Relaxed structures: Mg2Mo3O8

In Mg2Mo3O8, one Mg atom in 4 (4-fold site) was replaced by Mn, Fe or Te. All runs used one cell of 26 atoms, in which the atoms and the lattice relaxed.

Mn substituting for Mg (4-fold site) in Mg2Mo3O8 (P63mc), 1 in 4, spin-polarized, relaxed in r2SCAN (doubtful: the cells may differ in a second way, such as a distortion that only some of them made, so their differences needn't come from the stated change):
{"group": "P3m1", "cell": {"a": 5.755, "c": 10.207}, "sites": [["Mg", "1b", "1/3", "2/3", 0.422], ["Mg", "1c", "2/3", "1/3", 0.5242], ["Mg", "1c", "2/3", "1/3", 0.9257], ["Mn", "1b", "1/3", "2/3", 0.991], ["Mo", "3d", 0.1459, 0.2917, 0.6937], ["Mo", "3d", 0.3638, 0.1819, 0.2024], ["O", "1a", 0, 0, 0.1044], ["O", "1a", 0, 0, 0.5549], ["O", "1b", "1/3", "2/3", 0.7951], ["O", "1c", "2/3", "1/3", 0.3406], ["O", "3d", 0.0316, 0.5158, 0.5815], ["O", "3d", 0.1684, 0.3368, 0.2972], ["O", "3d", 0.3348, 0.1674, 0.8081], ["O", "3d", 0.5142, 0.0283, 0.0696]]}

Mn substituting for Mg (4-fold site) in Mg2Mo3O8 (P63mc), 1 in 4, spin-polarized, relaxed in PBEsol (doubtful: the cells may differ in a second way, such as a distortion that only some of them made, so their differences needn't come from the stated change):
{"group": "P3m1", "cell": {"a": 5.735, "c": 10.195}, "sites": [["Mg", "1b", "1/3", "2/3", 0.422], ["Mg", "1c", "2/3", "1/3", 0.5235], ["Mg", "1c", "2/3", "1/3", 0.9261], ["Mn", "1b", "1/3", "2/3", 0.9914], ["Mo", "3d", 0.1463, 0.2925, 0.6941], ["Mo", "3d", 0.363, 0.1815, 0.2017], ["O", "1a", 0, 0, 0.1039], ["O", "1a", 0, 0, 0.5561], ["O", "1b", "1/3", "2/3", 0.7965], ["O", "1c", "2/3", "1/3", 0.3386], ["O", "3d", 0.0325, 0.5163, 0.5819], ["O", "3d", 0.1681, 0.3362, 0.2969], ["O", "3d", 0.3344, 0.1672, 0.8086], ["O", "3d", 0.5127, 0.0254, 0.0693]]}

Fe substituting for Mg (4-fold site) in Mg2Mo3O8 (P63mc), 1 in 4, spin-polarized, relaxed in r2SCAN (doubtful: this method may have relaxed the cell to another structure than the given one):
{"group": "P3m1", "cell": {"a": 5.742, "c": 10.38}, "sites": [["Fe", "1b", "1/3", "2/3", 0.0193], ["Mg", "1b", "1/3", "2/3", 0.414], ["Mg", "1c", "2/3", "1/3", 0.5182], ["Mg", "1c", "2/3", "1/3", 0.9123], ["Mo", "3d", 0.1824, 0.3647, 0.6996], ["Mo", "3d", 0.3644, 0.1822, 0.2006], ["O", "1a", 0, 0, 0.1045], ["O", "1a", 0, 0, 0.603], ["O", "1b", "1/3", "2/3", 0.8376], ["O", "1c", "2/3", "1/3", 0.3365], ["O", "3d", 0.0324, 0.5162, 0.5696], ["O", "3d", 0.1688, 0.3376, 0.2941], ["O", "3d", 0.3364, 0.1682, 0.7931], ["O", "3d", 0.5138, 0.0275, 0.0663]]}

Fe substituting for Mg (4-fold site) in Mg2Mo3O8 (P63mc), 1 in 4, spin-polarized, relaxed in PBEsol (doubtful: this method may have relaxed the cell to another structure than the given one):
{"group": "P3m1", "cell": {"a": 5.729, "c": 10.367}, "sites": [["Fe", "1b", "1/3", "2/3", 0.0184], ["Mg", "1b", "1/3", "2/3", 0.4143], ["Mg", "1c", "2/3", "1/3", 0.5175], ["Mg", "1c", "2/3", "1/3", 0.9131], ["Mo", "3d", 0.1821, 0.3642, 0.6998], ["Mo", "3d", 0.3634, 0.1817, 0.2], ["O", "1a", 0, 0, 0.1042], ["O", "1a", 0, 0, 0.6034], ["O", "1b", "1/3", "2/3", 0.8361], ["O", "1c", "2/3", "1/3", 0.3348], ["O", "3d", 0.033, 0.5165, 0.57], ["O", "3d", 0.1683, 0.3367, 0.2936], ["O", "3d", 0.3363, 0.1681, 0.7931], ["O", "3d", 0.5134, 0.0268, 0.0679]]}

Te substituting for Mg (4-fold site) in Mg2Mo3O8 (P63mc), 1 in 4, relaxed in r2SCAN (doubtful: this method may have relaxed the cell to another structure than the given one):
{"group": "P3m1", "cell": {"a": 5.846, "c": 10.141}, "sites": [["Mg", "1a", 0, 0, 0.5254], ["Mg", "1a", 0, 0, 0.8977], ["Mg", "1c", "2/3", "1/3", 0.4142], ["Mo", "3d", 0.1489, 0.2977, 0.199], ["Mo", "3d", 0.5159, 0.0318, 0.7035], ["O", "1a", 0, 0, 0.3379], ["O", "1b", "1/3", "2/3", 0.1038], ["O", "1b", "1/3", "2/3", 0.6041], ["O", "1c", "2/3", "1/3", 0.8549], ["O", "3d", 0.1672, 0.3343, 0.7932], ["O", "3d", 0.2784, 0.1392, 0.0468], ["O", "3d", 0.3688, 0.1844, 0.5708], ["O", "3d", 0.5028, 0.0055, 0.2926], ["Te", "1c", "2/3", "1/3", 0.055]]}

Te substituting for Mg (4-fold site) in Mg2Mo3O8 (P63mc), 1 in 4, relaxed in PBEsol (doubtful: this method may have relaxed the cell to another structure than the given one):
{"group": "P3m1", "cell": {"a": 5.842, "c": 10.106}, "sites": [["Mg", "1a", 0, 0, 0.5261], ["Mg", "1a", 0, 0, 0.8966], ["Mg", "1c", "2/3", "1/3", 0.4154], ["Mo", "3d", 0.1491, 0.2983, 0.1984], ["Mo", "3d", 0.5159, 0.0317, 0.7039], ["O", "1a", 0, 0, 0.3366], ["O", "1b", "1/3", "2/3", 0.1039], ["O", "1b", "1/3", "2/3", 0.6051], ["O", "1c", "2/3", "1/3", 0.8521], ["O", "3d", 0.1675, 0.335, 0.7933], ["O", "3d", 0.2762, 0.1381, 0.0484], ["O", "3d", 0.3698, 0.1849, 0.5709], ["O", "3d", 0.5036, 0.0073, 0.2907], ["Te", "1c", "2/3", "1/3", 0.0586]]}
